Relaxed structures: Zr2RuIn

Hydrostatic pressure was applied to Zr2RuIn. The atoms and the lattice relaxed at each pressure.

Zr2RuIn (P4/mmm), relaxed in WC (Quantum ESPRESSO):
{"group": "P4/mmm", "cell": {"a": 3.154, "c": 7.821}, "sites": [["In", "1d", 0.5, 0.5, 0.5], ["Ru", "1c", 0.5, 0.5, 0], ["Zr", "2g", 0, 0, 0.2121]]}

Zr2RuIn (P4/mmm), relaxed in TPSS (VASP):
{"group": "P4/mmm", "cell": {"a": 3.176, "c": 7.836}, "sites": [["In", "1d", 0.5, 0.5, 0.5], ["Ru", "1c", 0.5, 0.5, 0], ["Zr", "2g", 0, 0, 0.2127]]}

Zr2RuIn (P4/mmm), relaxed in TM (VASP):
{"group": "P4/mmm", "cell": {"a": 3.169, "c": 7.813}, "sites": [["In", "1d", 0.5, 0.5, 0.5], ["Ru", "1c", 0.5, 0.5, 0], ["Zr", "2g", 0, 0, 0.2134]]}

Zr2RuIn (P4/mmm), relaxed in HSE06 (our DFT code):
{"group": "P4/mmm", "cell": {"a": 3.16, "c": 7.924}, "sites": [["In", "1d", 0.5, 0.5, 0.5], ["Ru", "1c", 0.5, 0.5, 0], ["Zr", "2g", 0, 0, 0.2093]]}

Zr2RuIn (P4/mmm), relaxed in vdW-DF2 (SIESTA):
{"group": "P4/mmm", "cell": {"a": 3.271, "c": 8.128}, "sites": [["In", "1d", 0.5, 0.5, 0.5], ["Ru", "1c", 0.5, 0.5, 0], ["Zr", "2g", 0, 0, 0.2098]]}

Zr2RuIn (P4/mmm), at 4 GPa, relaxed in r2SCAN (our DFT code):
{"group": "P4/mmm", "cell": {"a": 3.149, "c": 7.794}, "sites": [["In", "1d", 0.5, 0.5, 0.5], ["Ru", "1c", 0.5, 0.5, 0], ["Zr", "2g", 0, 0, 0.2134]]}

Zr2RuIn (P4/mmm), at 4 GPa, relaxed in PBEsol (our DFT code):
{"group": "P4/mmm", "cell": {"a": 3.125, "c": 7.7}, "sites": [["In", "1d", 0.5, 0.5, 0.5], ["Ru", "1c", 0.5, 0.5, 0], ["Zr", "2g", 0, 0, 0.214]]}

Zr2RuIn (P4/mmm), at 4 GPa, relaxed in WC (Quantum ESPRESSO):
{"group": "P4/mmm", "cell": {"a": 3.13, "c": 7.707}, "sites": [["In", "1d", 0.5, 0.5, 0.5], ["Ru", "1c", 0.5, 0.5, 0], ["Zr", "2g", 0, 0, 0.2141]]}

Zr2RuIn (P4/mmm), at 4 GPa, relaxed in TPSS (VASP):
{"group": "P4/mmm", "cell": {"a": 3.151, "c": 7.72}, "sites": [["In", "1d", 0.5, 0.5, 0.5], ["Ru", "1c", 0.5, 0.5, 0], ["Zr", "2g", 0, 0, 0.2147]]}

Zr2RuIn (P4/mmm), at 4 GPa, relaxed in HSE06 (our DFT code):
{"group": "P4/mmm", "cell": {"a": 3.135, "c": 7.819}, "sites": [["In", "1d", 0.5, 0.5, 0.5], ["Ru", "1c", 0.5, 0.5, 0], ["Zr", "2g", 0, 0, 0.211]]}

Zr2RuIn (P4/mmm), at 8 GPa, relaxed in r2SCAN (our DFT code):
{"group": "P4/mmm", "cell": {"a": 3.126, "c": 7.7}, "sites": [["In", "1d", 0.5, 0.5, 0.5], ["Ru", "1c", 0.5, 0.5, 0], ["Zr", "2g", 0, 0, 0.215]]}

Zr2RuIn (P4/mmm), at 8 GPa, relaxed in PBEsol (our DFT code):
{"group": "P4/mmm", "cell": {"a": 3.103, "c": 7.608}, "sites": [["In", "1d", 0.5, 0.5, 0.5], ["Ru", "1c", 0.5, 0.5, 0], ["Zr", "2g", 0, 0, 0.2155]]}

Zr2RuIn (P4/mmm), at 8 GPa, relaxed in WC (Quantum ESPRESSO):
{"group": "P4/mmm", "cell": {"a": 3.108, "c": 7.613}, "sites": [["In", "1d", 0.5, 0.5, 0.5], ["Ru", "1c", 0.5, 0.5, 0], ["Zr", "2g", 0, 0, 0.2157]]}

Zr2RuIn (P4/mmm), at 8 GPa, relaxed in TPSS (VASP):
{"group": "P4/mmm", "cell": {"a": 3.13, "c": 7.621}, "sites": [["In", "1d", 0.5, 0.5, 0.5], ["Ru", "1c", 0.5, 0.5, 0], ["Zr", "2g", 0, 0, 0.2162]]}

Zr2RuIn (P4/mmm), at 8 GPa, relaxed in TM (VASP):
{"group": "P4/mmm", "cell": {"a": 3.122, "c": 7.618}, "sites": [["In", "1d", 0.5, 0.5, 0.5], ["Ru", "1c", 0.5, 0.5, 0], ["Zr", "2g", 0, 0, 0.2166]]}

Zr2RuIn (P4/mmm), at 8 GPa, relaxed in HSE06 (our DFT code):
{"group": "P4/mmm", "cell": {"a": 3.114, "c": 7.711}, "sites": [["In", "1d", 0.5, 0.5, 0.5], ["Ru", "1c", 0.5, 0.5, 0], ["Zr", "2g", 0, 0, 0.2127]]}

Zr2RuIn (P4/mmm), at 16 GPa, relaxed in r2SCAN (our DFT code):
{"group": "P4/mmm", "cell": {"a": 3.085, "c": 7.549}, "sites": [["In", "1d", 0.5, 0.5, 0.5], ["Ru", "1c", 0.5, 0.5, 0], ["Zr", "2g", 0, 0, 0.2173]]}

Zr2RuIn (P4/mmm), at 16 GPa, relaxed in PBEsol (our DFT code):
{"group": "P4/mmm", "cell": {"a": 3.067, "c": 7.446}, "sites": [["In", "1d", 0.5, 0.5, 0.5], ["Ru", "1c", 0.5, 0.5, 0], ["Zr", "2g", 0, 0, 0.218]]}

Zr2RuIn (P4/mmm), at 16 GPa, relaxed in WC (Quantum ESPRESSO):
{"group": "P4/mmm", "cell": {"a": 3.072, "c": 7.451}, "sites": [["In", "1d", 0.5, 0.5, 0.5], ["Ru", "1c", 0.5, 0.5, 0], ["Zr", "2g", 0, 0, 0.2182]]}

Zr2RuIn (P4/mmm), at 16 GPa, relaxed in TPSS (VASP):
{"group": "P4/mmm", "cell": {"a": 3.094, "c": 7.447}, "sites": [["In", "1d", 0.5, 0.5, 0.5], ["Ru", "1c", 0.5, 0.5, 0], ["Zr", "2g", 0, 0, 0.2187]]}

Zr2RuIn (P4/mmm), at 16 GPa, relaxed in TM (VASP):
{"group": "P4/mmm", "cell": {"a": 3.085, "c": 7.454}, "sites": [["In", "1d", 0.5, 0.5, 0.5], ["Ru", "1c", 0.5, 0.5, 0], ["Zr", "2g", 0, 0, 0.219]]}

Zr2RuIn (P4/mmm), at 16 GPa, relaxed in HSE06 (our DFT code):
{"group": "P4/mmm", "cell": {"a": 3.082, "c": 7.511}, "sites": [["In", "1d", 0.5, 0.5, 0.5], ["Ru", "1c", 0.5, 0.5, 0], ["Zr", "2g", 0, 0, 0.2161]]}

Zr2RuIn (P4/mmm), at 16 GPa, relaxed in vdW-DF2 (SIESTA):
{"group": "P4/mmm", "cell": {"a": 3.17, "c": 7.637}, "sites": [["In", "1d", 0.5, 0.5, 0.5], ["Ru", "1c", 0.5, 0.5, 0], ["Zr", "2g", 0, 0, 0.2183]]}
